Computed properties of TiIrCo2Si4 (Pm)

This crystal was modelled from TiIrPd2Si4 (Pm; itself made from TiSi by substitution) by replacing Pd by Co.

Method
We optimised the atoms and lattice with plane-wave PBEsol in VASP, keeping the symmetry. For comparison we relaxed it with the machine-learned potential SevenNet-l3i5.

Computing times, on virtual CPUs of a shared server
Method | k-points | One run
PBEsol (VASP) | 8×10×7 | 2.4 min on 2 CPUs
SevenNet-l3i5 | n/a | under 1 s on 1 CPU
One run is the wall time to compute the 8-atom cell from scratch, at fixed geometry with those k-points, plus any analysis of its bands, orbitals and charges, which differs between methods.

The density of states is a broadened average over interpolated bands, and can be 20% or more from the value at the Fermi level itself. The properties listed below are for a state with no moment on Co.

Structure
data_TiIrCo2Si4
_symmetry_space_group_name_H-M 'Pm'
_symmetry_Int_Tables_number 6
_cell_length_a 5.122
_cell_length_b 3.681
_cell_length_c 5.685
_cell_angle_alpha 90
_cell_angle_beta 113.16
_cell_angle_gamma 90
loop_
_atom_site_label
_atom_site_fract_x
_atom_site_fract_y
_atom_site_fract_z
Si1 0.8525 0.5 0.616
Si2 0.066 0 0.3634
Si3 0.3631 0 0.9043
Si4 0.7075 0.5 0.1192
Ti1 0.1962 0.5 0.1082
Co1 0.6133 0 0.3741
Co2 0.8356 0 0.8765
Ir1 0.3659 0.5 0.6382

Stability
At 0 K, SevenNet-l3i5 finds it unstable, with imaginary vibration in a supercell of 64 atoms (down to 85i cm⁻¹).

Properties
Formation energy (eV/atom): PBEsol gives −0.511, SevenNet-l3i5 gives −0.467
Volume per atom (Å³): PBEsol gives 12.32, SevenNet-l3i5 gives 12.77
Bulk modulus (GPa): SevenNet-l3i5 gives 125
Density of states at E_F (states/eV per atom): PBEsol gives 0.71

It has no band gap in PBEsol, and the states at the Fermi level are mainly Co d and Ti d.